Relaxed structures: TiN

One point defect at a time was put into TiN: Ti vacancy; N interstitial; C interstitial. The perfect cell has 32 atoms. Its lattice was held, and the atoms relaxed.

A neutral Ti vacancy in TiN (Fm-3m), 32-atom cell, relaxed in PBEsol (VASP):
{"group": "Im-3m", "cell": {"a": 8.412}, "sites": [["N", "8c", 0.25, 0.25, 0.25], ["N", "12d", 0, 0.25, 0.5], ["N", "12e", 0, 0, 0.2542], ["Ti", "6b", 0, 0, 0.5], ["Ti", "24h", 0, 0.245, 0.245]]}

A neutral N interstitial in TiN (Fm-3m), 32-atom cell, relaxed in PBEsol (VASP):
{"group": "Fmmm", "cell": {"a": 8.412, "b": 11.897, "c": 11.897}, "sites": [["N", "4b", 0, 0, 0.5], ["N", "8c", 0, 0.25, 0.25], ["N", "8h", 0, 0.0558, 0], ["N", "8h", 0, 0.2447, 0.5], ["N", "8i", 0, 0, 0.2502], ["N", "32p", 0.249, 0.1255, 0.3745], ["Ti", "8d", 0.25, 0, 0.25], ["Ti", "8e", 0.25, 0.25, 0], ["Ti", "8f", 0.25, 0.25, 0.25], ["Ti", "8g", 0.2371, 0, 0], ["Ti", "16m", 0, 0.1224, 0.3761], ["Ti", "16m", 0, 0.1322, 0.1397]]}

A neutral C interstitial in TiN (Fm-3m), 32-atom cell, relaxed in PBEsol (VASP):
{"group": "R3m", "cell": {"a": 11.897, "c": 7.285}, "sites": [["C", "3a", 0, 0, 0.2602], ["N", "3a", 0, 0, 0.0733], ["N", "9b", 0.0019, 0.501, 0.2535], ["N", "9b", 0.0922, 0.1844, 0.9093], ["N", "9b", 0.1637, 0.0818, 0.5939], ["N", "18c", 0.0006, 0.251, 0.255], ["Ti", "3a", 0, 0, 0.7871], ["Ti", "9b", 0.0015, 0.5007, 0.7534], ["Ti", "9b", 0.0821, 0.1642, 0.4306], ["Ti", "9b", 0.183, 0.0915, 0.0925], ["Ti", "18c", 0.0833, 0.4137, 0.4166]]}
